Relaxed structures: InGaSe2

In a sheet of InGaSe2, every Se atom was replaced by S or Te. Each began in the structure of InGaSe2, and the atoms and the in-plane lattice relaxed within its symmetry.

A sheet of InGaSe2, relaxed in PBE (CP2K):
4
Lattice="3.9509 0 0 -1.9754 3.4216 0 0 0 18.1157" pbc="T T F"
Se 1.975 1.141 6.488
Ga 0 2.281 7.626
In 0 2.281 10.27
Se 1.975 1.141 11.623

A sheet of InGaTe2, relaxed in PBE (CP2K):
4
Lattice="4.2612 0 0 -2.1306 3.6903 0 0 0 18.5251" pbc="T T F"
Te 2.131 1.23 6.576
Ga 0 2.46 7.816
In 0 2.46 10.475
Te 2.131 1.23 11.936

A sheet of InGaS2, held on the lattice of InGaSe2, relaxed in r2SCAN+D3(BJ) (VASP):
4
Lattice="3.8792 0 0 -1.9396 3.3595 0 0 0 18.1157" pbc="T T F"
S 1.94 1.12 6.691
Ga 0 2.24 7.634
In 0 2.24 10.26
S 1.94 1.12 11.422

A sheet of InGaS2, held on the lattice of InGaSe2, relaxed in PBE (CP2K):
4
Lattice="3.9506 0 0 -1.9753 3.4213 0 0 0 18.1157" pbc="T T F"
S 1.975 1.14 6.668
Ga 0 2.281 7.615
In 0 2.281 10.28
S 1.975 1.14 11.443
